Trigonal Pt4S2Se3Te3 from first principles

The starting structure is that of PtSe2 (P-3m1), with 1/4 of the Se replaced by S and 3/8 of the Se replaced by Te in one ordered arrangement.

Structure relaxed by r2SCAN+D3(BJ) in the program VASP. Also run on that structure: PBEsol (GPAW). Relaxed separately: PBE+D3(BJ) (VASP).

Computing times, on virtual CPUs of a shared server
Method | k-points | One run
r2SCAN+D3(BJ) (VASP) | 9×9×2 | not given
r2SCAN+D3(BJ) (GPAW) | 9×9×2 | 3.2 min on 8 CPUs
PBE+D3(BJ) (VASP) | 9×9×2 | not given
PBEsol (GPAW) | 9×9×2 | 3.9 min on 2 CPUs
TPSS (VASP) | 9×9×2 | not given
One run is the wall time to compute the 12-atom cell from scratch, at fixed geometry with those k-points, plus any analysis of its bands, orbitals and charges, which differs between methods.

The density of states is a broadened average over interpolated bands, and can be 20% or more from the value at the Fermi level itself. The formation energy's elemental references include the S8 molecule.

The crystal is trigonal, P3m1 (No. 156), with a = 3.805 Å, c = 20.773 Å. Its sites are S 1c (2/3, 1/3, 0.0459), 1c (2/3, 1/3, 0.5840); Se 1b (1/3, 2/3, 0.6943), 1b (1/3, 2/3, 0.9319), 1c (2/3, 1/3, 0.8151); Te 1b (1/3, 2/3, 0.1610), 1b (1/3, 2/3, 0.4590), 1c (2/3, 1/3, 0.3034); Pt 1a (0, 0, 0.9918), 1a (0, 0, 0.2315), 1a (0, 0, 0.5275), 1a (0, 0, 0.7548).

Method | Formation energy (eV/atom) | Density of states within 0.4 eV of E_F (states/eV per atom)
r2SCAN+D3(BJ) | −0.400 | 0.28
PBE+D3(BJ) | −0.358 | 0.32
PBEsol | n/a | 0.34